Relaxed structures: Cd4HgZn2S7

In Cd4HgZn2S7, one S atom in 21 (site 3 of 7) was replaced by P or Sb. All runs used one cell of 42 atoms, in which the atoms and the lattice relaxed.

Cd4HgZn2S7 (Cm), relaxed in r2SCAN:
{"group": "Cm", "cell": {"a": 13.488, "b": 4.04, "c": 12.203, "beta": 95.93}, "sites": [["Cd", "2a", 0.0691, 0.5, 0.2731], ["Cd", "2a", 0.1375, 0, 0.5735], ["Cd", "2a", 0.2905, 0, 0.1414], ["Cd", "2a", 0.3582, 0.5, 0.4428], ["Hg", "2a", 0.2112, 0.5, 0.8581], ["S", "2a", 0.0282, 0.5, 0.8944], ["S", "2a", 0.1042, 0, 0.1572], ["S", "2a", 0.1725, 0.5, 0.4591], ["S", "2a", 0.2595, 0, 0.746], ["S", "2a", 0.3355, 0.5, 0.0323], ["S", "2a", 0.3929, 0, 0.3272], ["S", "2a", 0.4611, 0.5, 0.6299], ["Zn", "2a", 0.0005, 0, 0.991], ["Zn", "2a", 0.4292, 0, 0.7239]]}

Cd4HgZn2S7 (Cm), relaxed in PBEsol:
{"group": "Cm", "cell": {"a": 13.366, "b": 4.01, "c": 12.102, "beta": 95.9}, "sites": [["Cd", "2a", 0.0692, 0.5, 0.2735], ["Cd", "2a", 0.1375, 0, 0.5732], ["Cd", "2a", 0.2904, 0, 0.1416], ["Cd", "2a", 0.3583, 0.5, 0.4424], ["Hg", "2a", 0.2117, 0.5, 0.858], ["S", "2a", 0.0285, 0.5, 0.8945], ["S", "2a", 0.1041, 0, 0.1579], ["S", "2a", 0.1726, 0.5, 0.4592], ["S", "2a", 0.259, 0, 0.7461], ["S", "2a", 0.3349, 0.5, 0.0325], ["S", "2a", 0.3929, 0, 0.3272], ["S", "2a", 0.461, 0.5, 0.6294], ["Zn", "2a", 0.0005, 0, 0.9911], ["Zn", "2a", 0.4293, 0, 0.7235]]}

Cd4HgZn2S7 (Cm), relaxed in r2SCAN+D3(BJ):
{"group": "Cm", "cell": {"a": 13.422, "b": 4.016, "c": 12.144, "beta": 95.94}, "sites": [["Cd", "2a", 0.069, 0.5, 0.2728], ["Cd", "2a", 0.1374, 0, 0.5734], ["Cd", "2a", 0.2906, 0, 0.1417], ["Cd", "2a", 0.3583, 0.5, 0.4433], ["Hg", "2a", 0.211, 0.5, 0.8584], ["S", "2a", 0.0281, 0.5, 0.8944], ["S", "2a", 0.1042, 0, 0.1568], ["S", "2a", 0.1724, 0.5, 0.4587], ["S", "2a", 0.2594, 0, 0.7459], ["S", "2a", 0.3356, 0.5, 0.0323], ["S", "2a", 0.393, 0, 0.3275], ["S", "2a", 0.4612, 0.5, 0.6303], ["Zn", "2a", 0.0005, 0, 0.9907], ["Zn", "2a", 0.4292, 0, 0.7239]]}

P substituting for S (site 3 of 7) in Cd4HgZn2S7 (Cm), 1 in 21, relaxed in r2SCAN:
42
Lattice="-6.7326 -6.0567 0.0131 6.7326 -6.0567 -0.0131 -1.2477 0 12.1615" pbc="T T T"
S -2.264 -8.061 0.39
S 4.464 -6.057 0.364
S -2.264 -4.052 0.39
Cd 3.733 -8.079 1.69
Cd -3.002 -6.057 1.743
Cd 3.733 -4.035 1.69
S 1.203 -8.074 1.917
S -5.533 -6.057 1.932
S 1.203 -4.04 1.917
Cd 0.588 -10.093 3.335
Cd 0.597 -6.057 3.33
Cd 0.588 -2.021 3.335
S -1.862 -10.098 3.954
S -1.847 -6.057 3.991
S -1.862 -2.015 3.954
Cd -2.438 -8.093 5.39
Cd 4.315 -6.057 5.419
Cd -2.438 -4.02 5.39
S -4.962 -8.075 5.59
S 1.755 -6.057 5.578
S -4.962 -4.038 5.59
Cd 1.146 -8.078 6.969
Cd -5.653 -6.057 6.979
Cd 1.146 -4.035 6.969
S -1.304 -8.064 7.67
P 5.411 -6.057 7.66
S -1.304 -4.049 7.67
Zn -1.835 -10.131 8.774
Zn -1.845 -6.057 8.803
Zn -1.835 -1.982 8.774
S 2.556 -8.108 9.08
S -4.165 -6.057 9.07
S 2.556 -4.006 9.08
Hg -4.991 -8.047 10.447
Hg 1.787 -6.057 10.38
Hg -4.991 -4.067 10.447
S -0.751 -10.08 10.899
S -0.727 -6.057 10.878
S -0.751 -2.033 10.899
Zn -1.232 -8.065 12.063
Zn -7.968 -6.057 12.072
Zn -1.232 -4.049 12.063

P substituting for S (site 3 of 7) in Cd4HgZn2S7 (Cm), 1 in 21, relaxed in PBEsol:
42
Lattice="-6.6716 -6.012 0.0112 6.6718 -6.0122 -0.0112 -1.2332 0 12.0574" pbc="T T T"
S -2.251 -8.002 0.388
S 4.417 -6.012 0.365
S -2.251 -4.022 0.388
Cd 3.698 -8.02 1.679
Cd -2.977 -6.012 1.729
Cd 3.698 -4.004 1.679
S 1.192 -8.015 1.91
S -5.485 -6.012 1.922
S 1.192 -4.009 1.91
Cd 0.586 -10.019 3.312
Cd 0.593 -6.012 3.306
Cd 0.586 -2.006 3.312
S -1.844 -10.026 3.92
S -1.844 -1.998 3.92
S -1.831 -6.012 3.956
Cd -2.412 -8.035 5.337
Cd -2.412 -3.989 5.337
Cd 4.278 -6.012 5.371
S -4.913 -8.015 5.543
S 1.742 -6.012 5.532
S -4.913 -4.009 5.544
Cd 1.138 -8.019 6.907
Cd -5.599 -6.012 6.915
Cd 1.138 -4.006 6.907
S -1.291 -8.005 7.597
P 5.365 -6.012 7.592
S -1.291 -4.019 7.597
Zn -1.815 -10.052 8.696
Zn -1.824 -6.012 8.723
Zn -1.815 -1.972 8.696
S 2.53 -8.047 9.003
S -4.131 -6.012 8.991
S 2.53 -3.977 9.003
Hg 1.779 -6.012 10.294
Hg -4.936 -7.989 10.353
Hg -4.936 -4.035 10.353
S -0.739 -10.006 10.805
S -0.714 -6.012 10.785
S -0.739 -2.018 10.805
Zn -1.216 -8.006 11.961
Zn -7.891 -6.012 11.966
Zn -1.216 -4.018 11.961

P substituting for S (site 3 of 7) in Cd4HgZn2S7 (Cm), 1 in 21, relaxed in r2SCAN+D3(BJ):
42
Lattice="-6.6981 -6.0218 0.0141 6.6981 -6.0218 -0.0141 -1.2432 0 12.1023" pbc="T T T"
S -2.252 -8.013 0.388
S 4.441 -6.022 0.359
S -2.252 -4.03 0.388
Cd 3.713 -8.032 1.682
Cd -2.987 -6.022 1.742
Cd 3.713 -4.011 1.682
S 1.197 -8.028 1.904
S -5.505 -6.022 1.918
S 1.197 -4.016 1.904
Cd 0.584 -10.035 3.315
Cd 0.594 -6.022 3.31
Cd 0.584 -2.008 3.315
S -1.854 -10.041 3.936
S -1.854 -2.002 3.936
S -1.837 -6.022 3.977
Cd -2.423 -8.048 5.371
Cd 4.293 -6.022 5.397
Cd -2.423 -3.995 5.371
S 1.745 -6.022 5.548
S -4.936 -8.028 5.559
S -4.936 -4.016 5.559
Cd 1.14 -8.033 6.934
Cd -5.627 -6.022 6.944
Cd 1.14 -4.011 6.934
S -1.296 -8.018 7.638
P 5.383 -6.022 7.626
S -1.296 -4.026 7.638
Zn -1.827 -10.07 8.733
Zn -1.827 -1.973 8.733
Zn -1.836 -6.022 8.761
S 2.543 -8.064 9.035
S -4.144 -6.022 9.023
S 2.543 -3.979 9.035
Hg 1.774 -6.022 10.327
Hg -4.972 -7.997 10.4
Hg -4.972 -4.046 10.4
S -0.752 -10.021 10.846
S -0.725 -6.022 10.825
S -0.752 -2.022 10.846
Zn -1.227 -8.017 12
Zn -1.227 -4.026 12
Zn -1.231 0 11.995

Sb substituting for S (site 3 of 7) in Cd4HgZn2S7 (Cm), 1 in 21, spin-polarized, relaxed in r2SCAN:
42
Lattice="-6.7136 -6.1232 0.0478 6.717 -6.1269 -0.0471 -1.3064 -0.0003 12.2788" pbc="T T T"
S -2.286 -8.116 0.4
S 4.425 -6.126 0.352
S -2.288 -4.132 0.399
Cd 3.707 -8.197 1.613
Cd 3.705 -4.055 1.612
Cd -2.98 -6.124 1.798
S 1.193 -8.123 1.957
S -5.521 -6.124 1.991
S 1.191 -4.128 1.957
Cd 0.607 -10.19 3.306
Cd 0.603 -2.061 3.305
Cd 0.598 -6.126 3.418
S -1.848 -10.15 3.912
S -1.852 -2.097 3.914
S -1.855 -6.124 4.071
Cd 4.326 -6.124 5.157
Cd -2.412 -8.205 5.439
Cd -2.415 -4.044 5.44
S -4.948 -8.25 5.622
S -4.951 -4.004 5.625
S 1.788 -6.127 5.663
Cd -5.409 -6.129 6.871
Cd 1.121 -8.155 7.051
Cd 1.12 -4.1 7.051
Sb 5.34 -6.127 7.735
S -1.342 -8.098 7.757
S -1.343 -4.153 7.756
Zn -1.92 -6.125 8.914
Zn -1.915 -10.04 8.998
Zn -1.912 -2.211 9
S 2.464 -8.23 9.199
S -4.268 -6.123 9.159
S 2.459 -4.019 9.2
Hg 1.719 -6.126 10.46
Hg -5.092 -8.116 10.572
Hg -5.093 -4.129 10.571
S -0.804 -6.125 10.996
S -0.842 -10.16 11.101
S -0.843 -2.091 11.103
Zn -1.304 -8.113 12.226
Zn 5.392 -6.126 12.158
Zn -1.306 -4.138 12.226

Sb substituting for S (site 3 of 7) in Cd4HgZn2S7 (Cm), 1 in 21, spin-polarized, relaxed in PBEsol:
42
Lattice="-6.6553 -6.0773 0.0433 6.6563 -6.0785 -0.0431 -1.2878 -0.0001 12.1714" pbc="T T T"
S -2.274 -8.057 0.395
S 4.378 -6.078 0.354
S -2.275 -4.099 0.395
Cd 3.673 -8.133 1.608
Cd 3.672 -4.024 1.608
Cd -2.959 -6.078 1.779
S 1.182 -8.062 1.949
S 1.181 -4.094 1.949
S -5.475 -6.077 1.975
Cd 0.6 -10.114 3.284
Cd 0.599 -2.042 3.283
Cd 0.594 -6.078 3.389
S -1.833 -10.078 3.882
S -1.834 -2.078 3.883
S -1.839 -6.078 4.03
Cd 4.284 -6.078 5.127
Cd -2.39 -8.14 5.384
Cd -2.391 -4.016 5.384
S -4.901 -8.183 5.572
S 1.77 -6.079 5.615
S -4.902 -3.974 5.573
Cd -5.374 -6.079 6.811
Cd 1.116 -8.092 6.986
Cd 1.116 -4.065 6.986
S -1.326 -8.036 7.678
Sb 5.3 -6.078 7.672
S -1.326 -4.12 7.677
Zn -1.897 -6.078 8.828
Zn -1.89 -9.958 8.914
Zn -1.889 -2.198 8.914
S 2.442 -8.162 9.119
S -4.231 -6.077 9.078
S 2.44 -3.993 9.119
Hg 1.713 -6.078 10.375
Hg -5.031 -8.058 10.473
Hg -5.031 -4.096 10.472
S -0.789 -6.078 10.898
S -0.824 -10.082 11.001
S -0.824 -2.074 11.002
Zn -1.285 -8.052 12.119
Zn 5.353 -6.078 12.05
Zn -1.285 -4.104 12.119

Sb substituting for S (site 3 of 7) in Cd4HgZn2S7 (Cm), 1 in 21, spin-polarized, relaxed in r2SCAN+D3(BJ):
42
Lattice="-6.68 -6.0931 0.0492 6.676 -6.0888 -0.05 -1.3035 0.0004 12.2214" pbc="T T T"
S 4.396 -6.09 0.346
S -2.28 -8.069 0.395
S -2.278 -4.115 0.396
Cd 3.68 -8.15 1.599
Cd 3.682 -4.029 1.601
Cd -2.964 -6.092 1.801
S 1.18 -8.072 1.945
S 1.182 -4.108 1.945
S -5.493 -6.093 1.978
Cd 0.595 -10.132 3.281
Cd 0.6 -2.048 3.283
Cd 0.592 -6.09 3.406
S -1.847 -10.096 3.894
S -1.843 -2.09 3.892
S -1.85 -6.093 4.063
Cd 4.302 -6.092 5.134
Cd -2.404 -8.166 5.422
Cd -2.4 -4.018 5.422
S -4.93 -8.205 5.593
S 1.777 -6.088 5.637
S -4.926 -3.972 5.59
Cd -5.382 -6.087 6.828
Cd 1.107 -8.104 7.017
Cd 1.108 -4.072 7.018
S -1.341 -8.052 7.725
Sb 5.311 -6.089 7.698
S -1.34 -4.13 7.726
Zn -1.92 -6.091 8.875
Zn -1.907 -9.982 8.958
Zn -1.912 -2.199 8.957
S -4.254 -6.093 9.111
S 2.438 -8.189 9.156
S 2.445 -3.995 9.154
Hg 1.7 -6.09 10.406
Hg -5.078 -8.072 10.523
Hg -5.077 -4.118 10.525
S -0.808 -6.09 10.943
S -0.85 -10.102 11.054
S -0.848 -2.079 11.051
Zn 5.355 -6.09 12.092
Zn -1.307 -8.063 12.166
Zn -1.305 -4.117 12.166
